Relaxed structures: FePS3

In a sheet of FePS3, a fraction x of the Fe atoms was replaced by Al. Every composition used one cell of 10 atoms with 2 of these sites, and the atoms and the in-plane lattice relaxed.

A sheet of FePS3, spin-polarized, relaxed in PBEsol (GPAW):
10
Lattice="5.7501 0 0 -2.875 4.9797 0 0 0 16.119" pbc="T T F"
S 3.752 0 6.534
S 0.999 1.731 6.534
S -1.876 3.249 6.534
P 0 0 6.969
Fe 2.875 1.66 8.059
Fe 0 3.32 8.059
P 0 0 9.15
S 1.998 0 9.585
S -0.999 1.731 9.585
S 1.876 3.249 9.585

A sheet of AlFeP2S6, spin-polarized, unstable to distortion according to a learned potential, relaxed in PBEsol (GPAW):
10
Lattice="5.8599 0 0 -2.9299 5.0748 0 0 0 16.0985" pbc="T T F"
S 3.833 0.022 6.542
S 1.033 1.744 6.542
S 3.924 3.309 6.542
P 0 0 6.956
Al 2.93 1.692 8.049
Fe 0 3.383 8.049
P 0 0 9.142
S 2.027 0.022 9.557
S 4.827 1.744 9.557
S 1.936 3.309 9.557

A sheet of AlPS3, unstable to distortion according to a learned potential, relaxed in PBEsol (GPAW):
10
Lattice="6.0445 0 0 -3.0223 5.2347 0 0 0 16.0634" pbc="T T F"
S 3.868 0 6.586
S 1.088 1.885 6.586
S -1.934 3.35 6.586
P 0 0 6.885
Al 3.022 1.745 8.032
Al 0 3.49 8.032
P 0 0 9.178
S 2.177 0 9.477
S -1.088 1.885 9.477
S 1.934 3.35 9.477
